Relaxed structures: In3GaAl2As6

In In3GaAl2As6, one In atom in 9 (site 2 of 3) was replaced by Ge, Sn or Pb. All runs used one cell of 36 atoms, in which the atoms and the lattice relaxed.

Ge substituting for In (site 2 of 3) in In3GaAl2As6 (Cm), 1 in 9, relaxed in r2SCAN:
36
Lattice="6.9001 6.2237 -0.0022 -6.9001 6.2237 0.0022 -5.0217 0 10.6521" pbc="T T T"
As 0.065 4.149 0.126
As -6.836 6.225 0.134
As 0.064 8.297 0.132
In -2.543 4.149 0.493
In 4.36 6.225 0.49
In -2.541 8.297 0.492
As 3.663 4.149 1.952
As -3.248 6.225 1.955
As 3.652 8.297 1.953
Al 1.218 4.149 2.27
Al -5.683 6.229 2.287
Al 1.217 8.293 2.285
As 0.517 2.083 3.446
As 0.517 6.215 3.446
As 0.566 10.373 3.503
Al -1.889 2.079 4.017
Al -1.889 6.219 4.017
Al -1.863 10.373 4.016
As -2.461 4.149 5.307
As -9.294 6.222 5.286
As -2.394 8.3 5.284
Ge -5.024 4.149 5.706
In 1.889 6.238 5.692
In -5.011 8.283 5.694
As -5.702 2.154 7.057
As 1.16 4.149 7.093
As -5.702 6.144 7.057
Ga -1.259 4.149 7.484
Ga -8.132 6.198 7.469
Ga -1.232 8.324 7.466
As -8.7 4.149 8.746
As -1.771 6.238 8.729
As -8.671 8.284 8.731
In -4.336 2.082 9.317
In -4.336 6.216 9.317
In -4.366 10.373 9.325

Ge substituting for In (site 2 of 3) in In3GaAl2As6 (Cm), 1 in 9, relaxed in PBEsol:
36
Lattice="6.8828 6.2143 -0.0022 -6.8828 6.2143 0.0022 -5.0091 0 10.6195" pbc="T T T"
As 0.064 4.143 0.12
As -6.821 6.214 0.129
As 0.062 8.286 0.127
In -2.535 4.143 0.491
In 4.35 6.214 0.487
In -2.533 8.286 0.489
As 3.662 4.143 1.942
As -3.237 6.217 1.941
As 3.646 8.283 1.939
Al 1.22 4.143 2.263
Al -5.668 6.221 2.282
Al 1.215 8.279 2.28
As 0.513 2.082 3.436
As 0.513 6.203 3.436
As 0.578 10.357 3.505
Al -1.89 2.077 4.006
Al -1.89 6.209 4.006
Al -1.854 10.357 4.007
As -2.476 4.143 5.295
As -9.273 6.213 5.272
As -2.39 8.287 5.27
Ge -5.012 4.143 5.696
In 1.885 6.227 5.672
In -4.998 8.273 5.674
As -5.684 2.148 7.034
As -5.684 6.138 7.034
As 1.151 4.143 7.066
Ga -8.111 6.185 7.448
Ga -1.228 8.315 7.446
Ga -1.266 4.143 7.466
As -8.68 4.143 8.722
As -1.762 6.232 8.703
As -8.645 8.268 8.705
In -4.32 2.079 9.289
In -4.32 6.207 9.289
In -4.358 10.357 9.291

Sn substituting for In (site 2 of 3) in In3GaAl2As6 (Cm), 1 in 9, relaxed in r2SCAN:
36
Lattice="6.9329 6.2509 -0.0067 -6.9329 6.2509 0.0067 -5.0525 0 10.6876" pbc="T T T"
As 0.046 4.167 0.135
As -6.878 6.248 0.134
As 0.055 8.338 0.127
In -2.562 4.167 0.498
In 4.374 6.251 0.49
In -2.559 8.335 0.497
As 3.662 4.167 1.948
As -3.259 6.249 1.963
As 3.674 8.336 1.956
Al 1.216 4.167 2.271
Al -5.706 6.262 2.271
Al 1.227 8.324 2.264
As 0.539 2.081 3.444
As 0.539 6.253 3.444
As 0.505 10.418 3.416
Al -1.865 2.071 4.012
Al -1.865 6.264 4.012
Al -1.903 10.418 4.02
As -2.331 4.167 5.295
As -9.34 6.252 5.305
As -2.407 8.334 5.298
Sn -5.027 4.167 5.719
In 1.899 6.246 5.706
In -5.034 8.34 5.713
As 1.181 4.167 7.125
As -5.779 6.265 7.146
As 1.154 8.321 7.139
Ga -1.236 4.167 7.525
Ga -8.211 6.243 7.515
Ga -1.278 8.343 7.508
As -8.745 4.167 8.778
As -1.807 6.25 8.765
As -8.74 8.336 8.772
In -4.37 2.091 9.378
In -4.37 6.243 9.378
In -4.377 10.418 9.362

Sn substituting for In (site 2 of 3) in In3GaAl2As6 (Cm), 1 in 9, relaxed in PBEsol:
36
Lattice="6.9133 6.243 -0.0059 -6.9133 6.243 0.0059 -5.037 0 10.6524" pbc="T T T"
As 0.045 4.162 0.128
As -6.861 6.238 0.128
As 0.053 8.329 0.122
In -2.554 4.162 0.495
In 4.363 6.242 0.488
In -2.55 8.325 0.494
As 3.66 4.162 1.938
As -3.246 6.243 1.948
As 3.667 8.324 1.942
Al 1.217 4.162 2.264
Al -5.687 6.257 2.265
Al 1.226 8.31 2.259
As 0.535 2.082 3.434
As 0.535 6.242 3.434
As 0.515 10.405 3.414
Al -1.867 2.067 4
Al -1.867 6.257 4
Al -1.894 10.405 4.012
As -2.345 4.162 5.281
As -9.315 6.243 5.289
As -2.401 8.324 5.283
Sn -5.016 4.162 5.708
In 1.895 6.235 5.684
In -5.018 8.332 5.69
As 1.171 4.162 7.097
As -5.757 6.261 7.121
As 1.156 8.306 7.115
Ga -1.241 4.162 7.507
Ga -8.188 6.231 7.492
Ga -1.275 8.337 7.487
As -1.795 6.246 8.737
As -8.708 8.322 8.743
As -8.72 4.162 8.752
In -4.35 2.088 9.348
In -4.35 6.236 9.348
In -4.367 10.405 9.326

Pb substituting for In (site 2 of 3) in In3GaAl2As6 (Cm), 1 in 9, relaxed in r2SCAN:
36
Lattice="6.953 6.2486 -0.007 -6.953 6.2486 0.007 -5.0675 0 10.7059" pbc="T T T"
As 0.039 4.166 0.14
As -6.901 6.249 0.133
As 0.052 8.331 0.126
In -2.565 4.166 0.499
In 4.386 6.251 0.492
In -2.567 8.329 0.499
As 3.656 4.166 1.943
As -3.265 6.243 1.971
As 3.688 8.337 1.964
Al 1.213 4.166 2.274
Al -5.722 6.251 2.262
Al 1.231 8.329 2.255
As 0.448 10.414 3.337
As 0.56 2.069 3.446
As 0.56 6.263 3.446
Al -1.844 2.068 4.014
Al -1.844 6.263 4.014
Al -1.924 10.414 4.014
As -2.23 4.166 5.289
As -9.372 6.253 5.317
As -2.419 8.327 5.31
Pb -5.027 4.166 5.707
In 1.901 6.243 5.723
In -5.052 8.337 5.73
As 1.209 4.166 7.149
As -5.827 6.321 7.202
As 1.126 8.259 7.195
Ga -1.208 4.166 7.535
Ga -8.246 6.257 7.534
Ga -1.293 8.323 7.527
As -1.835 2.095 8.79
As -8.771 4.166 8.798
As -1.835 6.236 8.79
In -4.401 2.09 9.397
In -4.401 6.242 9.397
In -4.382 10.414 9.389

Pb substituting for In (site 2 of 3) in In3GaAl2As6 (Cm), 1 in 9, relaxed in PBEsol:
36
Lattice="6.9275 6.2429 -0.0058 -6.9275 6.2429 0.0058 -5.0473 0 10.6782" pbc="T T T"
As 0.037 4.162 0.132
As -6.875 6.238 0.128
As 0.052 8.328 0.122
In -2.56 4.162 0.496
In 4.372 6.244 0.49
In -2.555 8.323 0.496
As 3.652 4.162 1.935
As -3.247 6.239 1.956
As 3.681 8.328 1.95
Al 1.211 4.162 2.268
Al -5.695 6.249 2.257
Al 1.233 8.317 2.251
As 0.462 10.405 3.337
As 0.555 2.071 3.438
As 0.555 6.253 3.438
Al -1.847 2.064 4.006
Al -1.847 6.26 4.006
Al -1.914 10.405 4.009
As -2.249 4.162 5.279
As -9.338 6.245 5.305
As -2.411 8.322 5.299
Pb -5.019 4.162 5.705
In 1.897 6.231 5.703
In -5.031 8.336 5.709
As 1.197 4.162 7.127
As -5.795 6.324 7.181
As 1.132 8.243 7.175
Ga -1.218 4.162 7.523
Ga -8.215 6.249 7.517
Ga -1.287 8.318 7.511
As -8.734 4.162 8.775
As -1.821 6.234 8.77
As -8.749 8.333 8.776
In -4.378 2.086 9.377
In -4.378 6.238 9.377
In -4.365 10.405 9.357
